Relaxed structures: Zr3TiN4

One point defect at a time was put into Zr3TiN4: Ti vacancy; Zr vacancy (site 1 of 2); H interstitial. The perfect cell has 32 atoms. Its lattice was held, and the atoms relaxed.

A neutral Ti vacancy in Zr3TiN4 (Cmmm), 32-atom cell, relaxed in r2SCAN:
{"group": "Fmmm", "cell": {"a": 6.389, "b": 12.74, "c": 18.026}, "sites": [["N", "8i", 0, 0, 0.1305], ["N", "8i", 0, 0, 0.3791], ["N", "16k", 0.25, 0.1292, 0.25], ["N", "16m", 0, 0.25, 0.3731], ["N", "16o", 0.2318, 0.1272, 0.5], ["Ti", "4b", 0, 0, 0.5], ["Ti", "8c", 0, 0.25, 0.25], ["Zr", "8h", 0, 0.2393, 0], ["Zr", "8i", 0, 0, 0.2529], ["Zr", "32p", 0.2481, 0.1235, 0.1225]]}

A neutral Ti vacancy in Zr3TiN4 (Cmmm), 32-atom cell, relaxed in PBEsol:
{"group": "Fmmm", "cell": {"a": 6.341, "b": 12.65, "c": 17.892}, "sites": [["N", "8i", 0, 0, 0.1298], ["N", "8i", 0, 0, 0.3795], ["N", "16k", 0.25, 0.1297, 0.25], ["N", "16m", 0, 0.25, 0.3729], ["N", "16o", 0.2325, 0.1264, 0.5], ["Ti", "4b", 0, 0, 0.5], ["Ti", "8c", 0, 0.25, 0.25], ["Zr", "8h", 0, 0.2398, 0], ["Zr", "8i", 0, 0, 0.2529], ["Zr", "32p", 0.2482, 0.1235, 0.1227]]}

A neutral Ti vacancy in Zr3TiN4 (Cmmm), 32-atom cell, relaxed in r2SCAN+SOC:
{"group": "Fmmm", "cell": {"a": 6.388, "b": 12.742, "c": 18.024}, "sites": [["N", "8i", 0, 0, 0.1306], ["N", "8i", 0, 0, 0.3791], ["N", "16k", 0.25, 0.1292, 0.25], ["N", "16m", 0, 0.25, 0.3731], ["N", "16o", 0.2319, 0.1272, 0.5], ["Ti", "4b", 0, 0, 0.5], ["Ti", "8c", 0, 0.25, 0.25], ["Zr", "8h", 0, 0.2394, 0], ["Zr", "8i", 0, 0, 0.2529], ["Zr", "32p", 0.2481, 0.1235, 0.1225]]}

A neutral Zr vacancy (site 1 of 2) in Zr3TiN4 (Cmmm), 32-atom cell, relaxed in r2SCAN:
{"group": "Fmmm", "cell": {"a": 6.389, "b": 12.74, "c": 18.026}, "sites": [["N", "8i", 0, 0, 0.1331], ["N", "8i", 0, 0, 0.3737], ["N", "16k", 0.25, 0.1204, 0.25], ["N", "16m", 0, 0.25, 0.1222], ["N", "16o", 0.2386, 0.1345, 0.5], ["Ti", "8h", 0, 0.2397, 0], ["Ti", "8i", 0, 0, 0.2527], ["Zr", "4b", 0, 0, 0.5], ["Zr", "8c", 0, 0.25, 0.25], ["Zr", "32p", 0.2456, 0.1235, 0.1214]]}

A neutral Zr vacancy (site 1 of 2) in Zr3TiN4 (Cmmm), 32-atom cell, relaxed in PBEsol:
{"group": "Fmmm", "cell": {"a": 6.341, "b": 12.65, "c": 17.892}, "sites": [["N", "8i", 0, 0, 0.1328], ["N", "8i", 0, 0, 0.3736], ["N", "16k", 0.25, 0.1198, 0.25], ["N", "16m", 0, 0.25, 0.1218], ["N", "16o", 0.2395, 0.1344, 0.5], ["Ti", "8h", 0, 0.2404, 0], ["Ti", "8i", 0, 0, 0.2527], ["Zr", "4b", 0, 0, 0.5], ["Zr", "8c", 0, 0.25, 0.25], ["Zr", "32p", 0.2459, 0.1236, 0.1219]]}

A neutral Zr vacancy (site 1 of 2) in Zr3TiN4 (Cmmm), 32-atom cell, relaxed in r2SCAN+SOC:
{"group": "Fmmm", "cell": {"a": 6.388, "b": 12.742, "c": 18.024}, "sites": [["N", "8i", 0, 0, 0.1333], ["N", "8i", 0, 0, 0.3737], ["N", "16k", 0.25, 0.1203, 0.25], ["N", "16m", 0, 0.2499, 0.1222], ["N", "16o", 0.2387, 0.1345, 0.5], ["Ti", "8h", 0, 0.2397, 0], ["Ti", "8i", 0, 0, 0.2527], ["Zr", "4b", 0, 0, 0.5], ["Zr", "8c", 0, 0.25, 0.25], ["Zr", "32p", 0.2456, 0.1235, 0.1214]]}

A neutral H interstitial in Zr3TiN4 (Cmmm), 32-atom cell, relaxed in r2SCAN:
{"group": "Fmm2", "cell": {"a": 6.389, "b": 12.74, "c": 18.026}, "sites": [["H", "4a", 0, 0, 0.0599], ["N", "8b", 0.25, 0.25, 0.1222], ["N", "8b", 0.25, 0.25, 0.3773], ["N", "8c", 0, 0.1195, 0.2495], ["N", "8c", 0, 0.1201, 0.7504], ["N", "8c", 0, 0.1264, 0.5001], ["N", "8c", 0, 0.1408, 0.9972], ["N", "8d", 0.2382, 0, 0.6319], ["N", "8d", 0.2486, 0, 0.3731], ["Ti", "8b", 0.25, 0.25, 0.4991], ["Ti", "8d", 0.2463, 0, 0.7507], ["Zr", "8b", 0.25, 0.25, 0.2502], ["Zr", "8c", 0, 0.1238, 0.1247], ["Zr", "8c", 0, 0.1249, 0.8748], ["Zr", "8c", 0, 0.1255, 0.3747], ["Zr", "8c", 0, 0.1257, 0.6256], ["Zr", "8d", 0.2448, 0, 0.0002]]}

A neutral H interstitial in Zr3TiN4 (Cmmm), 32-atom cell, relaxed in PBEsol:
{"group": "Fmm2", "cell": {"a": 6.341, "b": 12.65, "c": 17.892}, "sites": [["H", "4a", 0, 0, 0.0604], ["N", "8b", 0.25, 0.25, 0.122], ["N", "8b", 0.25, 0.25, 0.3776], ["N", "8c", 0, 0.1192, 0.2495], ["N", "8c", 0, 0.1197, 0.7504], ["N", "8c", 0, 0.1275, 0.5], ["N", "8c", 0, 0.1396, 0.9974], ["N", "8d", 0.2393, 0, 0.6318], ["N", "8d", 0.2493, 0, 0.3728], ["Ti", "8b", 0.25, 0.25, 0.4991], ["Ti", "8d", 0.247, 0, 0.7506], ["Zr", "8b", 0.25, 0.25, 0.2502], ["Zr", "8c", 0, 0.124, 0.1248], ["Zr", "8c", 0, 0.1251, 0.8748], ["Zr", "8c", 0, 0.1253, 0.3747], ["Zr", "8c", 0, 0.1255, 0.6257], ["Zr", "8d", 0.2464, 0, 0.0002]]}

A neutral H interstitial in Zr3TiN4 (Cmmm), 32-atom cell, relaxed in r2SCAN+SOC:
{"group": "Fmm2", "cell": {"a": 6.388, "b": 12.742, "c": 18.024}, "sites": [["H", "4a", 0, 0, 0.0598], ["N", "8b", 0.25, 0.25, 0.1222], ["N", "8b", 0.25, 0.25, 0.3773], ["N", "8c", 0, 0.1195, 0.2494], ["N", "8c", 0, 0.1201, 0.7504], ["N", "8c", 0, 0.1263, 0.5001], ["N", "8c", 0, 0.1409, 0.9972], ["N", "8d", 0.2382, 0, 0.6319], ["N", "8d", 0.2486, 0, 0.3731], ["Ti", "8b", 0.25, 0.25, 0.4991], ["Ti", "8d", 0.2466, 0, 0.7507], ["Zr", "8b", 0.25, 0.25, 0.2502], ["Zr", "8c", 0, 0.1238, 0.1247], ["Zr", "8c", 0, 0.1248, 0.8749], ["Zr", "8c", 0, 0.1255, 0.3748], ["Zr", "8c", 0, 0.1257, 0.6256], ["Zr", "8d", 0.2448, 0, 0.0002]]}
